Relaxed structures: WIr2In

Films of WIr2In with (110) faces were cut to different thicknesses. Each has the bulk's composition, and bare surfaces. The in-plane lattice was held at the bulk's, and all atoms relaxed.

The (110) surface of WIr2In (P4/mmm), 4.0 Å film, relaxed in r2SCAN:
8
Lattice="7.6815 0 0 0 4.0573 0 0 0 15.0174" pbc="T T F"
In 3.841 0 6.239
Ir 1.8 2.029 6.573
Ir 5.881 2.029 6.573
W 0 0 6.683
W 0 2.029 8.335
Ir 1.8 0 8.444
Ir 5.881 0 8.444
In 3.841 2.029 8.778

The (110) surface of WIr2In (P4/mmm), 4.0 Å film, relaxed in PBEsol:
8
Lattice="7.6688 0 0 0 4.0367 0 0 0 15.0174" pbc="T T F"
In 3.834 0 6.251
Ir 1.799 2.018 6.58
Ir 5.87 2.018 6.58
W 0 0 6.677
W 0 2.018 8.34
Ir 1.799 0 8.437
Ir 5.87 0 8.437
In 3.834 2.018 8.767

The (110) surface of WIr2In (P4/mmm), 4.0 Å film, relaxed in r2SCAN+SOC:
8
Lattice="7.6948 0 0 0 4.0548 0 0 0 15.0174" pbc="T T F"
In 3.847 0 6.226
Ir 1.823 2.027 6.588
Ir 5.872 2.027 6.588
W 0 0 6.681
W 0 2.027 8.336
Ir 1.823 0 8.43
Ir 5.872 0 8.43
In 3.847 2.027 8.791

The (110) surface of WIr2In (P4/mmm), 8.1 Å film, relaxed in r2SCAN:
16
Lattice="7.6815 0 0 0 4.0573 0 0 0 19.0521" pbc="T T F"
In 3.841 0 5.928
Ir 1.763 2.029 6.557
Ir 5.918 2.029 6.557
W 0 0 6.757
In 3.841 2.029 8.338
Ir 1.834 0 8.532
Ir 5.848 0 8.532
W 0 2.029 8.539
W 0 0 10.514
Ir 1.834 2.029 10.52
Ir 5.848 2.029 10.52
In 3.841 0 10.714
W 0 2.029 12.295
Ir 1.763 0 12.495
Ir 5.918 0 12.495
In 3.841 2.029 13.124

The (110) surface of WIr2In (P4/mmm), 8.1 Å film, relaxed in PBEsol:
16
Lattice="7.6688 0 0 0 4.0367 0 0 0 19.0521" pbc="T T F"
In 3.834 0 5.966
Ir 1.768 2.018 6.575
Ir 5.901 2.018 6.575
W 0 0 6.751
In 3.834 2.018 8.356
Ir 1.824 0 8.537
Ir 5.845 0 8.537
W 0 2.018 8.542
W 0 0 10.51
Ir 1.824 2.018 10.515
Ir 5.845 2.018 10.515
In 3.834 0 10.696
W 0 2.018 12.301
Ir 1.768 0 12.477
Ir 5.901 0 12.477
In 3.834 2.018 13.086

The (110) surface of WIr2In (P4/mmm), 8.1 Å film, relaxed in r2SCAN+SOC:
16
Lattice="7.6948 0 0 0 4.0548 0 0 0 19.0521" pbc="T T F"
In 3.847 0 5.937
Ir 1.751 2.027 6.556
Ir 5.943 2.027 6.556
W 0 0 6.751
In 3.847 2.027 8.336
Ir 1.835 0 8.529
Ir 5.859 0 8.529
W 0 2.027 8.554
W 0 0 10.498
Ir 1.835 2.027 10.523
Ir 5.859 2.027 10.523
In 3.847 0 10.716
W 0 2.027 12.301
Ir 1.751 0 12.496
Ir 5.943 0 12.496
In 3.847 2.027 13.115

The (110) surface of WIr2In (P4/mmm), 12.1 Å film, relaxed in r2SCAN:
24
Lattice="7.6815 0 0 0 4.0573 0 0 0 23.0869" pbc="T T F"
In 3.841 0 5.882
Ir 1.697 2.029 6.538
Ir 5.985 2.029 6.538
W 0 0 6.728
In 3.841 2.029 8.229
Ir 1.807 0 8.528
Ir 5.875 0 8.528
W 0 2.029 8.591
W 0 0 10.55
In 3.841 0 10.479
Ir 1.818 2.029 10.54
Ir 5.863 2.029 10.54
Ir 1.818 0 12.547
Ir 5.863 0 12.547
W 0 2.029 12.537
In 3.841 2.029 12.608
W 0 0 14.496
Ir 1.807 2.029 14.559
Ir 5.875 2.029 14.559
In 3.841 0 14.857
W 0 2.029 16.359
Ir 1.697 0 16.549
Ir 5.985 0 16.549
In 3.841 2.029 17.204

The (110) surface of WIr2In (P4/mmm), 12.1 Å film, relaxed in PBEsol:
24
Lattice="7.6688 0 0 0 4.0367 0 0 0 23.0869" pbc="T T F"
In 3.834 0 5.931
Ir 1.711 2.018 6.566
Ir 5.958 2.018 6.566
W 0 0 6.734
In 3.834 2.018 8.267
Ir 1.799 0 8.543
Ir 5.87 0 8.543
W 0 2.018 8.595
In 3.834 0 10.487
Ir 1.812 2.018 10.544
Ir 5.857 2.018 10.544
W 0 0 10.553
Ir 1.812 0 12.543
Ir 5.857 0 12.543
W 0 2.018 12.534
In 3.834 2.018 12.6
W 0 0 14.491
Ir 1.799 2.018 14.544
Ir 5.87 2.018 14.544
In 3.834 0 14.82
W 0 2.018 16.352
Ir 1.711 0 16.521
Ir 5.958 0 16.521
In 3.834 2.018 17.155

The (110) surface of WIr2In (P4/mmm), 12.1 Å film, relaxed in r2SCAN+SOC:
24
Lattice="7.6948 0 0 0 4.0548 0 0 0 23.0869" pbc="T T F"
In 3.847 0 5.882
Ir 1.694 2.027 6.539
Ir 6.001 2.027 6.539
W 0 0 6.723
In 3.847 2.027 8.228
Ir 1.807 0 8.528
Ir 5.888 0 8.528
W 0 2.027 8.6
In 3.847 0 10.476
Ir 1.823 2.027 10.541
Ir 5.871 2.027 10.541
W 0 0 10.553
Ir 1.823 0 12.546
Ir 5.871 0 12.546
W 0 2.027 12.533
In 3.847 2.027 12.61
W 0 0 14.487
Ir 1.807 2.027 14.559
Ir 5.888 2.027 14.559
In 3.847 0 14.859
W 0 2.027 16.364
Ir 1.694 0 16.548
Ir 6.001 0 16.548
In 3.847 2.027 17.205

The (110) surface of WIr2In (P4/mmm), 16.1 Å film, relaxed in r2SCAN:
32
Lattice="7.6815 0 0 0 4.0573 0 0 0 27.1216" pbc="T T F"
In 3.841 0 5.858
Ir 1.717 2.029 6.527
Ir 5.965 2.029 6.527
W 0 0 6.706
In 3.841 2.029 8.224
Ir 1.801 0 8.516
Ir 5.88 0 8.516
W 0 2.029 8.563
In 3.841 0 10.449
W 0 0 10.537
Ir 1.811 2.029 10.535
Ir 5.87 2.029 10.535
In 3.841 2.029 12.53
Ir 1.801 0 12.551
Ir 5.88 0 12.551
W 0 2.029 12.551
W 0 0 14.57
In 3.841 0 14.592
Ir 1.801 2.029 14.571
Ir 5.88 2.029 14.571
Ir 1.811 0 16.586
Ir 5.87 0 16.586
W 0 2.029 16.585
In 3.841 2.029 16.672
W 0 0 18.559
Ir 1.801 2.029 18.606
Ir 5.88 2.029 18.606
In 3.841 0 18.898
W 0 2.029 20.416
Ir 1.717 0 20.595
Ir 5.965 0 20.595
In 3.841 2.029 21.264

The (110) surface of WIr2In (P4/mmm), 16.1 Å film, relaxed in PBEsol:
32
Lattice="7.6688 0 0 0 4.0367 0 0 0 27.1216" pbc="T T F"
In 3.834 0 5.917
Ir 1.725 2.018 6.565
Ir 5.943 2.018 6.565
W 0 0 6.722
In 3.834 2.018 8.266
Ir 1.794 0 8.541
Ir 5.875 0 8.541
W 0 2.018 8.58
In 3.834 0 10.466
Ir 1.806 2.018 10.549
Ir 5.863 2.018 10.549
W 0 0 10.551
In 3.834 2.018 12.535
Ir 1.796 0 12.556
Ir 5.873 0 12.556
W 0 2.018 12.557
W 0 0 14.565
In 3.834 0 14.587
Ir 1.796 2.018 14.566
Ir 5.873 2.018 14.566
Ir 1.806 0 16.572
Ir 5.863 0 16.572
W 0 2.018 16.571
In 3.834 2.018 16.656
W 0 0 18.541
Ir 1.794 2.018 18.581
Ir 5.875 2.018 18.581
In 3.834 0 18.856
W 0 2.018 20.399
Ir 1.725 0 20.556
Ir 5.943 0 20.556
In 3.834 2.018 21.205

The (110) surface of WIr2In (P4/mmm), 16.1 Å film, relaxed in r2SCAN+SOC:
32
Lattice="7.6948 0 0 0 4.0548 0 0 0 27.1216" pbc="T T F"
In 3.847 0 5.857
Ir 1.707 2.027 6.529
Ir 5.988 2.027 6.529
W 0 0 6.704
In 3.847 2.027 8.216
Ir 1.802 0 8.519
Ir 5.893 0 8.519
W 0 2.027 8.577
In 3.847 0 10.446
W 0 0 10.544
Ir 1.815 2.027 10.537
Ir 5.879 2.027 10.537
In 3.847 2.027 12.53
Ir 1.804 0 12.551
Ir 5.89 0 12.551
W 0 2.027 12.554
W 0 0 14.568
In 3.847 0 14.592
Ir 1.804 2.027 14.57
Ir 5.89 2.027 14.57
Ir 1.815 0 16.584
Ir 5.879 0 16.584
W 0 2.027 16.578
In 3.847 2.027 16.676
W 0 0 18.545
Ir 1.802 2.027 18.602
Ir 5.893 2.027 18.602
In 3.847 0 18.905
W 0 2.027 20.418
Ir 1.707 0 20.593
Ir 5.988 0 20.593
In 3.847 2.027 21.265
